BaZrPb2O6 (P4mm)

BaZrPb2O6 was modelled from BaTiPb2O6 (P4mm; itself made from BaTiO3 by substitution) by replacing Ti by Zr.

Method
Structure relaxed by HSE06 in the program VASP. Relaxed separately: r2SCAN (VASP) and the machine-learned potential MACE-MPA-0.

Computing times, on virtual CPUs of a shared Intel Xeon server
Method | k-points | One run
HSE06 (VASP) | 4×4×2 | 12 min on 16 CPUs
r2SCAN (VASP) | 6×6×3 | 4.4 min on 1 CPU
revTPSS (VASP) | 6×6×3 | 4.9 min on 1 CPU
SOGGA11-X (VASP) | 3×3×2 | 6.5 min on 6 CPUs
MACE-MPA-0 | n/a | under 1 s on 1 CPU
One run is the wall time to compute the 10-atom cell from scratch, at fixed geometry with those k-points, plus any analysis of its bands, orbitals and charges, which differs between methods. Semilocal runs correct the energies, forces and stresses of HSE06 (VASP) for a coarse k-mesh, and a single run's time leaves them out.

A machine-learned potential finds that this structure, once disturbed, distorts and gains at least 35 meV per atom. Spin-orbit coupling is left out of the properties listed below, though the crystal holds Pb. The HSE06 k-mesh is coarse, which can put its gap about 0.05 eV off.

Structure
The crystal is tetragonal (P4mm). Its primitive cell in extended XYZ format, in Å:
10
Lattice="4.2083 0 0 0 4.2083 0 0 0 8.4964" pbc="T T T"
O 0 0 2.032
O 2.104 0 8.381
O 0 2.104 8.381
O 0 0 6.418
O 2.104 0 4.088
O 0 2.104 4.088
Zr 0 0 0.019
Ba 2.104 2.104 2.3
Pb 0 0 4.313
Pb 2.104 2.104 6.712

Properties
Property | HSE06 | r2SCAN | MACE-MPA-0
Band gap (eV) | 1.48 | 0.75 | n/a
Formation energy (eV/atom) | −2.131 | −2.322 | −2.191
Volume per atom (Å³) | 15.05 | 15.22 | 15.92
Harmonic-mean electron mass (m_e) | n/a | 0.224 | n/a

In HSE06 the gap is indirect; the valence edge is mainly O p; the conduction edge is mainly Pb s and O p. SOGGA11-X typically makes a semiconductor's gap 1.6 eV too wide. The hybrid SOGGA11-X in the program VASP disagrees on the band gap, giving 3.51 eV. optPBE-vdW typically makes a semiconductor's gap 1.0 eV too narrow. OptPBE-vdW in the program VASP disagrees on the band gap, giving 0.36 eV.

Stability
At 0 K, MACE-MPA-0 finds it unstable, with imaginary vibration at the zone centre (down to 89i cm⁻¹).